Relaxed structures: Fe9Co7

The amount of Ru in Fe9Co7 was varied, by putting it in place of one Fe atom (next to 8 Fe) in cells of 32 and 16 atoms. In each cell the atoms and the lattice relaxed.

Fe9Co7 (Pm-3m), spin-polarized, relaxed in PBEsol (VASP):
{"group": "Pm-3m", "cell": {"a": 5.602}, "sites": [["Co", "1b", 0.5, 0.5, 0.5], ["Co", "3c", 0, 0.5, 0.5], ["Co", "3d", 0, 0, 0.5], ["Fe", "1a", 0, 0, 0], ["Fe", "8g", 0.25, 0.25, 0.25]]}

Fe9Co7 (Pm-3m), spin-polarized, relaxed in r2SCAN (GPAW):
{"group": "Pm-3m", "cell": {"a": 5.687}, "sites": [["Co", "1b", 0.5, 0.5, 0.5], ["Co", "3c", 0, 0.5, 0.5], ["Co", "3d", 0, 0, 0.5], ["Fe", "1a", 0, 0, 0], ["Fe", "8g", 0.2505, 0.2505, 0.2505]]}

Ru substituting for Fe (next to 8 Fe) in Fe9Co7 (Pm-3m), 5.56% Ru, spin-polarized, relaxed in PBEsol (VASP):
{"group": "Fm-3m", "cell": {"a": 11.241}, "sites": [["Co", "8c", 0.25, 0.25, 0.25], ["Co", "24d", 0, 0.25, 0.25], ["Co", "24e", 0, 0, 0.2499], ["Fe", "4b", 0, 0, 0.5], ["Fe", "32f", 0.1245, 0.1245, 0.3755], ["Fe", "32f", 0.1273, 0.1273, 0.1273], ["Ru", "4a", 0, 0, 0]]}

Ru substituting for Fe (next to 8 Fe) in Fe9Co7 (Pm-3m), 11.1% Ru, spin-polarized, relaxed in PBEsol (VASP):
{"group": "Pm-3m", "cell": {"a": 5.642}, "sites": [["Co", "1b", 0.5, 0.5, 0.5], ["Co", "3c", 0, 0.5, 0.5], ["Co", "3d", 0, 0, 0.5], ["Fe", "8g", 0.2538, 0.2538, 0.2538], ["Ru", "1a", 0, 0, 0]]}

Ru substituting for Fe (next to 8 Fe) in Fe9Co7 (Pm-3m), 11.1% Ru, spin-polarized, relaxed in r2SCAN (GPAW):
{"group": "Pm-3m", "cell": {"a": 5.731}, "sites": [["Co", "1b", 0.5, 0.5, 0.5], ["Co", "3c", 0, 0.5, 0.5], ["Co", "3d", 0, 0, 0.5], ["Fe", "8g", 0.2533, 0.2533, 0.2533], ["Ru", "1a", 0, 0, 0]]}
